Relaxed structures: YScAuAg

In YScAuAg, every Au atom was replaced by Cu, Zn or Cd. Each began in the structure of YScAuAg, and the atoms and the lattice relaxed within its symmetry.

YScAuAg (F-43m), relaxed in LDA (Quantum ESPRESSO):
{"group": "F-43m", "cell": {"a": 6.86}, "sites": [["Ag", "4c", 0.25, 0.25, 0.25], ["Au", "4d", 0.25, 0.25, 0.75], ["Sc", "4b", 0, 0, 0.5], ["Y", "4a", 0, 0, 0]]}

YScAuAg (F-43m), relaxed in vdW-DF3-opt1 (Quantum ESPRESSO):
{"group": "F-43m", "cell": {"a": 6.952}, "sites": [["Ag", "4c", 0.25, 0.25, 0.25], ["Au", "4d", 0.25, 0.25, 0.75], ["Sc", "4b", 0, 0, 0.5], ["Y", "4a", 0, 0, 0]]}

YScAuAg (F-43m), relaxed in rSCAN (GPAW):
{"group": "F-43m", "cell": {"a": 7.014}, "sites": [["Ag", "4c", 0.25, 0.25, 0.25], ["Au", "4d", 0.25, 0.25, 0.75], ["Sc", "4b", 0, 0, 0.5], ["Y", "4a", 0, 0, 0]]}

YScAuAg (F-43m), relaxed in optB88-vdW (CP2K):
{"group": "F-43m", "cell": {"a": 7.023}, "sites": [["Ag", "4c", 0.25, 0.25, 0.25], ["Au", "4d", 0.25, 0.25, 0.75], ["Sc", "4b", 0, 0, 0.5], ["Y", "4a", 0, 0, 0]]}

YScCuAg (F-43m), relaxed in LDA (Quantum ESPRESSO):
{"group": "F-43m", "cell": {"a": 6.737}, "sites": [["Ag", "4c", 0.25, 0.25, 0.25], ["Cu", "4d", 0.25, 0.25, 0.75], ["Sc", "4b", 0, 0, 0.5], ["Y", "4a", 0, 0, 0]]}

YScCuAg (F-43m), relaxed in vdW-DF3-opt1 (Quantum ESPRESSO):
{"group": "F-43m", "cell": {"a": 6.824}, "sites": [["Ag", "4c", 0.25, 0.25, 0.25], ["Cu", "4d", 0.25, 0.25, 0.75], ["Sc", "4b", 0, 0, 0.5], ["Y", "4a", 0, 0, 0]]}

YScCuAg (F-43m), relaxed in rSCAN (GPAW):
{"group": "F-43m", "cell": {"a": 6.897}, "sites": [["Ag", "4c", 0.25, 0.25, 0.25], ["Cu", "4d", 0.25, 0.25, 0.75], ["Sc", "4b", 0, 0, 0.5], ["Y", "4a", 0, 0, 0]]}

YScCuAg (F-43m), relaxed in optB88-vdW (CP2K):
{"group": "F-43m", "cell": {"a": 6.915}, "sites": [["Ag", "4c", 0.25, 0.25, 0.25], ["Cu", "4d", 0.25, 0.25, 0.75], ["Sc", "4b", 0, 0, 0.5], ["Y", "4a", 0, 0, 0]]}

YScZnAg (F-43m), relaxed in LDA (Quantum ESPRESSO):
{"group": "F-43m", "cell": {"a": 6.825}, "sites": [["Ag", "4c", 0.25, 0.25, 0.25], ["Sc", "4b", 0, 0, 0.5], ["Y", "4a", 0, 0, 0], ["Zn", "4d", 0.25, 0.25, 0.75]]}

YScZnAg (F-43m), relaxed in vdW-DF3-opt1 (Quantum ESPRESSO):
{"group": "F-43m", "cell": {"a": 6.912}, "sites": [["Ag", "4c", 0.25, 0.25, 0.25], ["Sc", "4b", 0, 0, 0.5], ["Y", "4a", 0, 0, 0], ["Zn", "4d", 0.25, 0.25, 0.75]]}

YScZnAg (F-43m), relaxed in rSCAN (GPAW):
{"group": "F-43m", "cell": {"a": 6.984}, "sites": [["Ag", "4c", 0.25, 0.25, 0.25], ["Sc", "4b", 0, 0, 0.5], ["Y", "4a", 0, 0, 0], ["Zn", "4d", 0.25, 0.25, 0.75]]}

YScZnAg (F-43m), relaxed in optB88-vdW (CP2K):
{"group": "F-43m", "cell": {"a": 7.006}, "sites": [["Ag", "4c", 0.25, 0.25, 0.25], ["Sc", "4b", 0, 0, 0.5], ["Y", "4a", 0, 0, 0], ["Zn", "4d", 0.25, 0.25, 0.75]]}

YScCdAg (F-43m), relaxed in PBEsol (our DFT code):
{"group": "F-43m", "cell": {"a": 7.084}, "sites": [["Ag", "4c", 0.25, 0.25, 0.25], ["Cd", "4d", 0.25, 0.25, 0.75], ["Sc", "4b", 0, 0, 0.5], ["Y", "4a", 0, 0, 0]]}

YScCdAg (F-43m), relaxed in LDA (Quantum ESPRESSO):
{"group": "F-43m", "cell": {"a": 6.981}, "sites": [["Ag", "4c", 0.25, 0.25, 0.25], ["Cd", "4d", 0.25, 0.25, 0.75], ["Sc", "4b", 0, 0, 0.5], ["Y", "4a", 0, 0, 0]]}

YScCdAg (F-43m), relaxed in vdW-DF3-opt1 (Quantum ESPRESSO):
{"group": "F-43m", "cell": {"a": 7.082}, "sites": [["Ag", "4c", 0.25, 0.25, 0.25], ["Cd", "4d", 0.25, 0.25, 0.75], ["Sc", "4b", 0, 0, 0.5], ["Y", "4a", 0, 0, 0]]}

YScCdAg (F-43m), relaxed in rSCAN (GPAW):
{"group": "F-43m", "cell": {"a": 7.159}, "sites": [["Ag", "4c", 0.25, 0.25, 0.25], ["Cd", "4d", 0.25, 0.25, 0.75], ["Sc", "4b", 0, 0, 0.5], ["Y", "4a", 0, 0, 0]]}

YScCdAg (F-43m), relaxed in optB88-vdW (CP2K):
{"group": "F-43m", "cell": {"a": 7.179}, "sites": [["Ag", "4c", 0.25, 0.25, 0.25], ["Cd", "4d", 0.25, 0.25, 0.75], ["Sc", "4b", 0, 0, 0.5], ["Y", "4a", 0, 0, 0]]}

YScCuAg (F-43m), held on the lattice of YScAuAg, relaxed in r2SCAN (our DFT code):
{"group": "F-43m", "cell": {"a": 7.011}, "sites": [["Ag", "4c", 0.25, 0.25, 0.25], ["Cu", "4d", 0.25, 0.25, 0.75], ["Sc", "4b", 0, 0, 0.5], ["Y", "4a", 0, 0, 0]]}

YScCuAg (F-43m), held on the lattice of YScAuAg, relaxed in PBEsol (our DFT code):
{"group": "F-43m", "cell": {"a": 6.943}, "sites": [["Ag", "4c", 0.25, 0.25, 0.25], ["Cu", "4d", 0.25, 0.25, 0.75], ["Sc", "4b", 0, 0, 0.5], ["Y", "4a", 0, 0, 0]]}

YScCuAg (F-43m), held on the lattice of YScAuAg, relaxed in LDA (Quantum ESPRESSO):
{"group": "F-43m", "cell": {"a": 6.859}, "sites": [["Ag", "4c", 0.25, 0.25, 0.25], ["Cu", "4d", 0.25, 0.25, 0.75], ["Sc", "4b", 0, 0, 0.5], ["Y", "4a", 0, 0, 0]]}

YScCuAg (F-43m), held on the lattice of YScAuAg, relaxed in vdW-DF3-opt1 (Quantum ESPRESSO):
{"group": "F-43m", "cell": {"a": 6.952}, "sites": [["Ag", "4c", 0.25, 0.25, 0.25], ["Cu", "4d", 0.25, 0.25, 0.75], ["Sc", "4b", 0, 0, 0.5], ["Y", "4a", 0, 0, 0]]}

YScCuAg (F-43m), held on the lattice of YScAuAg, relaxed in rSCAN (GPAW):
{"group": "F-43m", "cell": {"a": 7.014}, "sites": [["Ag", "4c", 0.25, 0.25, 0.25], ["Cu", "4d", 0.25, 0.25, 0.75], ["Sc", "4b", 0, 0, 0.5], ["Y", "4a", 0, 0, 0]]}

YScCuAg (F-43m), held on the lattice of YScAuAg, relaxed in optB88-vdW (CP2K):
{"group": "F-43m", "cell": {"a": 7.023}, "sites": [["Ag", "4c", 0.25, 0.25, 0.25], ["Cu", "4d", 0.25, 0.25, 0.75], ["Sc", "4b", 0, 0, 0.5], ["Y", "4a", 0, 0, 0]]}
